Relaxed structures: WPtAg

In WPtAg, a fraction x of the Ag atoms was replaced by Au. Every composition used one cell of 12 atoms with 4 of these sites, and the atoms and the lattice relaxed.

W4Pt4Ag3Au (I4mm), relaxed in PBEsol (VASP):
{"group": "I4mm", "cell": {"a": 3.931, "c": 24.4}, "sites": [["Ag", "2a", 0, 0, 0.4572], ["Ag", "4b", 0, 0.5, 0.0432], ["Au", "2a", 0, 0, 0.957], ["Pt", "2a", 0, 0, 0.13], ["Pt", "2a", 0, 0, 0.6303], ["Pt", "4b", 0, 0.5, 0.3697], ["W", "2a", 0, 0, 0.2939], ["W", "2a", 0, 0, 0.7939], ["W", "4b", 0, 0.5, 0.2059]]}

W2Pt2AgAu (Imma), relaxed in PBEsol (VASP):
{"group": "Imma", "cell": {"a": 3.93, "b": 3.935, "c": 24.447}, "sites": [["Ag", "4e", 0, 0.25, 0.2931], ["Au", "4e", 0, 0.25, 0.7934], ["Pt", "4e", 0, 0.25, 0.1194], ["Pt", "4e", 0, 0.25, 0.6196], ["W", "4e", 0, 0.25, 0.4561], ["W", "4e", 0, 0.25, 0.9561]]}

W4Pt4AgAu3 (I4mm), relaxed in PBEsol (VASP):
{"group": "I4mm", "cell": {"a": 3.931, "c": 24.553}, "sites": [["Ag", "2a", 0, 0, 0.9564], ["Au", "2a", 0, 0, 0.4559], ["Au", "4b", 0, 0.5, 0.0434], ["Pt", "2a", 0, 0, 0.1312], ["Pt", "2a", 0, 0, 0.631], ["Pt", "4b", 0, 0.5, 0.3691], ["W", "2a", 0, 0, 0.2939], ["W", "2a", 0, 0, 0.7938], ["W", "4b", 0, 0.5, 0.2064]]}
